Relaxed structures: In5P3As2

In In5P3As2, every In atom was replaced by Al or Ga. Each began in the structure of In5P3As2, and the atoms and the lattice relaxed within its symmetry.

In5P3As2 (Imm2), relaxed in r2SCAN (our DFT code):
{"group": "Imm2", "cell": {"a": 4.239, "b": 21.178, "c": 5.975}, "sites": [["As", "4d", 0, 0.1987, 0.2497], ["In", "2b", 0, 0.5, 0.994], ["In", "4d", 0, 0.0972, 0.9942], ["In", "4d", 0, 0.3031, 0.0088], ["P", "2a", 0, 0, 0.2497], ["P", "4d", 0, 0.4028, 0.2504]]}

In5P3As2 (Imm2), relaxed in optB88-vdW (VASP):
{"group": "Imm2", "cell": {"a": 4.279, "b": 21.386, "c": 6.032}, "sites": [["As", "4d", 0, 0.3013, 0.2495], ["In", "2a", 0, 0, 0.9934], ["In", "4d", 0, 0.1966, 0.0097], ["In", "4d", 0, 0.403, 0.9938], ["P", "2b", 0, 0.5, 0.2496], ["P", "4d", 0, 0.0969, 0.2505]]}

In5P3As2 (Imm2), relaxed in LDA (CP2K):
{"group": "Imm2", "cell": {"a": 4.196, "b": 20.949, "c": 5.906}, "sites": [["As", "4d", 0, 0.1987, 0.7503], ["In", "2b", 0, 0.5, 0.0064], ["In", "4d", 0, 0.0971, 0.0061], ["In", "4d", 0, 0.3033, 0.9909], ["P", "2a", 0, 0, 0.7502], ["P", "4d", 0, 0.4029, 0.7493]]}

Al5P3As2 (Imm2), relaxed in r2SCAN (our DFT code):
{"group": "Imm2", "cell": {"a": 3.931, "b": 19.655, "c": 5.552}, "sites": [["Al", "2a", 0, 0, 0.9944], ["Al", "4d", 0, 0.1969, 0.009], ["Al", "4d", 0, 0.403, 0.994], ["As", "4d", 0, 0.3014, 0.2499], ["P", "2b", 0, 0.5, 0.2495], ["P", "4d", 0, 0.0972, 0.2502]]}

Al5P3As2 (Imm2), relaxed in optB88-vdW (VASP):
{"group": "Imm2", "cell": {"a": 3.952, "b": 19.767, "c": 5.581}, "sites": [["Al", "2a", 0, 0, 0.9938], ["Al", "4d", 0, 0.1965, 0.01], ["Al", "4d", 0, 0.4034, 0.9934], ["As", "4d", 0, 0.3015, 0.2498], ["P", "2b", 0, 0.5, 0.2494], ["P", "4d", 0, 0.0969, 0.2502]]}

Al5P3As2 (Imm2), relaxed in LDA (CP2K):
{"group": "Imm2", "cell": {"a": 3.898, "b": 19.49, "c": 5.502}, "sites": [["Al", "2b", 0, 0.5, 0.9941], ["Al", "4d", 0, 0.0969, 0.9939], ["Al", "4d", 0, 0.3033, 0.0093], ["As", "4d", 0, 0.1986, 0.2498], ["P", "2a", 0, 0, 0.2494], ["P", "4d", 0, 0.403, 0.2502]]}

Ga5P3As2 (Imm2), relaxed in r2SCAN (our DFT code):
{"group": "Imm2", "cell": {"a": 3.921, "b": 19.581, "c": 5.525}, "sites": [["As", "4d", 0, 0.3014, 0.2502], ["Ga", "2a", 0, 0, 0.9941], ["Ga", "4d", 0, 0.1966, 0.0094], ["Ga", "4d", 0, 0.4032, 0.9936], ["P", "2b", 0, 0.5, 0.2493], ["P", "4d", 0, 0.0971, 0.2501]]}

Ga5P3As2 (Imm2), relaxed in optB88-vdW (VASP):
{"group": "Imm2", "cell": {"a": 3.962, "b": 19.784, "c": 5.578}, "sites": [["As", "4d", 0, 0.3014, 0.2501], ["Ga", "2a", 0, 0, 0.9935], ["Ga", "4d", 0, 0.1963, 0.0101], ["Ga", "4d", 0, 0.4034, 0.9932], ["P", "2b", 0, 0.5, 0.2493], ["P", "4d", 0, 0.0968, 0.2502]]}

Ga5P3As2 (Imm2), relaxed in LDA (CP2K):
{"group": "Imm2", "cell": {"a": 3.89, "b": 19.417, "c": 5.474}, "sites": [["As", "4d", 0, 0.1986, 0.2501], ["Ga", "2b", 0, 0.5, 0.9936], ["Ga", "4d", 0, 0.0967, 0.9933], ["Ga", "4d", 0, 0.3036, 0.0098], ["P", "2a", 0, 0, 0.2494], ["P", "4d", 0, 0.4031, 0.2503]]}

Ga5P3As2 (Imm2), held on the lattice of In5P3As2, relaxed in r2SCAN (our DFT code):
{"group": "Imm2", "cell": {"a": 4.239, "b": 21.178, "c": 5.975}, "sites": [["As", "4d", 0, 0.3014, 0.2516], ["Ga", "2a", 0, 0, 0.996], ["Ga", "4d", 0, 0.1963, 0.0078], ["Ga", "4d", 0, 0.4035, 0.9946], ["P", "2b", 0, 0.5, 0.2478], ["P", "4d", 0, 0.0972, 0.2491]]}

Ga5P3As2 (Imm2), held on the lattice of In5P3As2, relaxed in optB88-vdW (VASP):
{"group": "Imm2", "cell": {"a": 4.279, "b": 21.386, "c": 6.032}, "sites": [["As", "4d", 0, 0.1985, 0.7486], ["Ga", "2b", 0, 0.5, 0.0043], ["Ga", "4d", 0, 0.0962, 0.0058], ["Ga", "4d", 0, 0.3041, 0.9918], ["P", "2a", 0, 0, 0.752], ["P", "4d", 0, 0.403, 0.7507]]}

Ga5P3As2 (Imm2), held on the lattice of In5P3As2, relaxed in LDA (CP2K):
{"group": "Imm2", "cell": {"a": 4.196, "b": 20.95, "c": 5.906}, "sites": [["As", "4d", 0, 0.3014, 0.2515], ["Ga", "2a", 0, 0, 0.9954], ["Ga", "4d", 0, 0.1962, 0.0082], ["Ga", "4d", 0, 0.4037, 0.9942], ["P", "2b", 0, 0.5, 0.248], ["P", "4d", 0, 0.0971, 0.2493]]}
